Pt3CuNi4 (Pmm2)

This crystal was modelled from Co3PdNi4 (Pmm2; itself made from Ni by substitution) by replacing Co by Pt, then replacing Pd by Cu.

Method
Structure relaxed by PBEsol in our DFT code. Also run on that structure: MGGAC (VASP). Relaxed separately: the hybrid HSE06 (our DFT code) and the machine-learned potential MACE-MPA-0.

Computing times, on virtual CPUs of a shared AMD EPYC server
Method | k-points | One run
PBEsol (our DFT code) | 14×10×4 | 3.7 min on 2 CPUs
MGGAC (VASP) | 14×10×4 | not given
HSE06 (our DFT code) | 11×8×3 | 2.8 min on 8 CPUs
MACE-MPA-0 | n/a | under 1 s on 1 CPU
PBEsol+DMFT (w2dynamics) | 14×10×4 | not given
One run is the wall time to compute the 8-atom cell from scratch, at fixed geometry with those k-points, plus any analysis of its bands, orbitals and charges, which differs between methods. DMFT's k-points and times are for primitive cells, which can have fewer atoms, and one run covers its bands and all the iterations of its loop.

HSE06 tends to make a metal's bands too wide and its moments too large, so a GGA is often nearer to measurement. MGGAC is a meta-GGA whose exchange comes from a model hole and depends on the kinetic energy density alone. The density of states is a broadened average over interpolated bands, and can be 20% or more from the value at the Fermi level itself. Bulk Pt3CuNi4 was computed with parallel spins. At its relaxed geometry under PBEsol, one antiparallel start ends within 15 meV per magnetic atom, so the true order is left open.

Structure
The crystal is orthorhombic (Pmm2). Its primitive cell in extended XYZ format, in Å:
8
Lattice="2.6479 0 0 0 3.5845 0 0 0 10.4855" pbc="T T T"
Pt 0 0 0.097
Pt 1.324 1.792 3.993
Pt 1.324 1.792 8.998
Ni 0 0 2.69
Ni 0 0 5.293
Ni 1.324 1.792 6.501
Ni 0 0 7.706
Cu 1.324 1.792 1.421

Stability
At 0 K, PBEsol finds no imaginary vibration at the zone centre.

Properties
Property | Method and value
Formation energy (eV/atom) | PBEsol gives −0.031, MACE-MPA-0 gives −0.045
Spin moment per atom (μB) | PBEsol gives 0.44, HSE06 gives 0.61, MGGAC gives 0.53
Volume per atom (Å³) | PBEsol gives 12.44, MACE-MPA-0 gives 13.04
Bulk modulus (GPa) | PBEsol gives 237, MACE-MPA-0 gives 211
Density of states at E_F (states/eV per atom) | PBEsol gives 1.38, HSE06 gives 0.32, MGGAC gives 0.68
Shear modulus (GPa) | PBEsol gives 85, MACE-MPA-0 gives 75
Debye temperature from elasticity (K) | PBEsol gives 346, MACE-MPA-0 gives 327

It has no band gap in PBEsol, and the states at the Fermi level are mainly Ni d and Pt d. It has none in HSE06 either. Dynamical mean-field theory (PBEsol+DMFT in w2dynamics; U = 8.5 eV and J = 0.93 eV on Ni d) describes the paramagnet at 600 K. Such results depend on U and J. The paramagnet is a Fermi liquid. It has a mass enhancement of 1.9 and no large unscreened d moment.